Relaxed structures: WSe2

A uniaxial stress strained WSe2 along [11-20]. Positive strain is tensile. The atoms and the rest of the lattice relaxed, so that the only stress is the imposed one.

WSe2 (P63/mmc), -1% uniaxial strain along [11-20], relaxed in r2SCAN+D3(BJ) (VASP):
{"group": "Cmcm", "cell": {"a": 3.266, "b": 5.726, "c": 13.096}, "sites": [["Se", "8f", 0, 0.3346, 0.6224], ["W", "4c", 0, 0.3328, 0.25]]}

WSe2 (P63/mmc), -1% uniaxial strain along [11-20], relaxed in rev-vdW-DF2 (Quantum ESPRESSO):
{"group": "Cmcm", "cell": {"a": 3.265, "b": 5.724, "c": 13.116}, "sites": [["Se", "8f", 0, 0.3344, 0.6217], ["W", "4c", 0, 0.3331, 0.25]]}

WSe2 (P63/mmc), -0.5% uniaxial strain along [11-20], relaxed in r2SCAN+D3(BJ) (VASP):
{"group": "Cmcm", "cell": {"a": 3.283, "b": 5.721, "c": 13.084}, "sites": [["Se", "8f", 0, 0.334, 0.6225], ["W", "4c", 0, 0.333, 0.25]]}

WSe2 (P63/mmc), -0.5% uniaxial strain along [11-20], relaxed in rev-vdW-DF2 (Quantum ESPRESSO):
{"group": "Cmcm", "cell": {"a": 3.282, "b": 5.718, "c": 13.101}, "sites": [["Se", "8f", 0, 0.3339, 0.6217], ["W", "4c", 0, 0.3332, 0.25]]}

WSe2 (P63/mmc), +0.5% uniaxial strain along [11-20], relaxed in r2SCAN+D3(BJ) (VASP):
{"group": "Cmcm", "cell": {"a": 3.316, "b": 5.709, "c": 13.06}, "sites": [["Se", "8f", 0, 0.3327, 0.1227], ["W", "4c", 0, 0.3336, 0.75]]}

WSe2 (P63/mmc), +0.5% uniaxial strain along [11-20], relaxed in rev-vdW-DF2 (Quantum ESPRESSO):
{"group": "Cmcm", "cell": {"a": 3.315, "b": 5.707, "c": 13.086}, "sites": [["Se", "8f", 0, 0.3328, 0.1219], ["W", "4c", 0, 0.3335, 0.75]]}

WSe2 (P63/mmc), +1% uniaxial strain along [11-20], relaxed in r2SCAN+D3(BJ) (VASP):
{"group": "Cmcm", "cell": {"a": 3.332, "b": 5.703, "c": 13.049}, "sites": [["Se", "8f", 0, 0.3321, 0.1227], ["W", "4c", 0, 0.3338, 0.75]]}

WSe2 (P63/mmc), +1% uniaxial strain along [11-20], relaxed in rev-vdW-DF2 (Quantum ESPRESSO):
{"group": "Cmcm", "cell": {"a": 3.331, "b": 5.702, "c": 13.07}, "sites": [["Se", "8f", 0, 0.3324, 0.122], ["W", "4c", 0, 0.3335, 0.75]]}

WSe2 (P63/mmc), +1% uniaxial strain along [11-20], other dimensions held, relaxed in r2SCAN+D3(BJ) (VASP):
{"group": "Cmcm", "cell": {"a": 3.332, "b": 5.715, "c": 13.074}, "sites": [["Se", "8f", 0, 0.3324, 0.123], ["W", "4c", 0, 0.3336, 0.75]]}

WSe2 (P63/mmc), +1% uniaxial strain along [11-20], other dimensions held, relaxed in rev-vdW-DF2 (Quantum ESPRESSO):
{"group": "Cmcm", "cell": {"a": 3.331, "b": 5.713, "c": 13.091}, "sites": [["Se", "8f", 0, 0.3326, 0.1222], ["W", "4c", 0, 0.3334, 0.75]]}
